Crystal record: Y6In3PN2 (C2/m)

This crystal was modelled from Sc2InN (R-3m) by replacing 33.3% of the N by P in an ordered pattern, then replacing Sc by Y.

The DFT code relaxed the cell in r2SCAN, with the DFT code's soft PAW datasets, plane waves to 500 eV, Gaussian smearing of 0.1 eV. A copy was also relaxed with the hybrid HSE06 and PBEsol.

Computing times, on virtual CPUs of a shared AMD EPYC server
Method | k-points | One run
r2SCAN | 7×7×4 | 1.7 min on 1 CPU
PBEsol | 7×7×4 | 70 s on 1 CPU
r2SCAN+SOC | 7×7×4 | 2 min on 4 CPUs
HSE06 | 7×7×4 | 63 s on 8 CPUs
HSE12s | 7×7×4 | 72 s on 8 CPUs
One run is the wall time to compute the 12-atom cell from scratch, at fixed geometry with those k-points, plus any analysis of its bands, orbitals and charges, which differs between methods.

The formation energy's elemental references include orthorhombic P. HSE06 tends to make a metal's bands too wide and its moments too large, so a GGA is often nearer to measurement. The density of states is a broadened average over interpolated bands, and can be 20% or more from the value at the Fermi level itself.

data_Y6In3PN2
_symmetry_space_group_name_H-M 'C2/m'
_symmetry_Int_Tables_number 12
_cell_length_a 6.328
_cell_length_b 10.967
_cell_length_c 8.159
_cell_angle_alpha 90
_cell_angle_beta 105.09
_cell_angle_gamma 90
loop_
_atom_site_label
_atom_site_fract_x
_atom_site_fract_y
_atom_site_fract_z
P1 0 0 0.5
N1 0 0.3321 0.5
Y1 0.2591 0.3191 0.3208
Y2 0.3027 0 0.3242
In1 0 0.1551 0
In2 0 0.5 0

At 0 K, r2SCAN finds no imaginary vibration at the zone centre.

Property | Method and value
Formation energy (eV/atom) | r2SCAN gives −1.179, HSE06 gives −1.130, PBEsol gives −1.089
Volume per atom (Å³) | r2SCAN gives 22.78, HSE06 gives 22.71, PBEsol gives 22.05
Bulk modulus (GPa) | PBEsol gives 79
Density of states within 0.4 eV of E_F (states/eV per atom) | r2SCAN gives 0.42, HSE06 gives 0.35, PBEsol gives 0.49
Shear modulus (GPa) | PBEsol gives 42
Debye temperature from elasticity (K) | PBEsol gives 318

It has no band gap in r2SCAN, and the states at the Fermi level are mainly Y d and In p. It has none in HSE06 or HSE12s either.